Mg2Y2Rh4SnSi3 (Cm)

This crystal was modelled from MgYRh2Ge2 (P-3m1) by replacing Ge by Sn, then replacing 75% of the Sn by Si in an ordered pattern.

Method
Structure relaxed by r2SCAN in our DFT code. Also run on that structure: the hybrid HSE06 (our DFT code). Relaxed separately: PBEsol (our DFT code) and the machine-learned potential PET-OMat-S.

Computing times, on virtual CPUs of a shared AMD EPYC server
Method | k-points | One run
r2SCAN (our DFT code) | 8×8×8 | 4.2 min on 2 CPUs
r2SCAN (VASP) | 8×8×8 | not given
PBEsol (our DFT code) | 8×8×8 | 3.6 min on 1 CPU
HSE06 (our DFT code) | 8×8×8 | 2.8 min on 16 CPUs
PET-OMat-S | n/a | under 1 s on 1 CPU
One run is the wall time to compute the 12-atom cell from scratch, at fixed geometry with those k-points, plus any analysis of its bands, orbitals and charges, which differs between methods.

HSE06 tends to make a metal's bands too wide and its moments too large, so a GGA is often nearer to measurement. The density of states is a broadened average over interpolated bands, and can be 20% or more from the value at the Fermi level itself.

Structure
The crystal is monoclinic (Cm). Its primitive cell in POSCAR format:
Mg2Y2Rh4SnSi3
1.0
-4.234 0 0
0 7.3712 0.0248
2.117 -3.7072 -6.7831
Mg Si Sn Y Rh
2 3 1 2 4
Direct
0.7464 0.7446 0.4927
0.2484 0.2502 0.4968
0.6373 0.9687 0.2747
0.1407 0.4743 0.2814
0.3577 0.0265 0.7154
0.8779 0.5443 0.7558
0.0021 0.0241 0.0042
0.5074 0.4825 0.0148
0.8172 0.1383 0.6343
0.3172 0.6658 0.6344
0.1764 0.8457 0.3529
0.6713 0.3349 0.3427

Properties
Property | Method and value
Formation energy (eV/atom) | r2SCAN gives −0.866, PBEsol gives −0.837, PET-OMat-S gives −0.807
Volume per atom (Å³) | r2SCAN gives 17.61, PBEsol gives 17.21, PET-OMat-S gives 17.82
Bulk modulus (GPa) | PET-OMat-S gives 105
Density of states within 0.4 eV of E_F (states/eV per atom) | r2SCAN gives 0.42, HSE06 gives 0.35, PBEsol gives 0.46

It has no band gap in r2SCAN. It has none in HSE06 either.

Stability
At 0 K, PET-OMat-S finds no imaginary vibration in a supercell of 24 atoms. Its r2SCAN energy of mixing from MgYRh2Sn2 and MgYRh2Si2 in the P-3m1 structure is +6 meV/atom.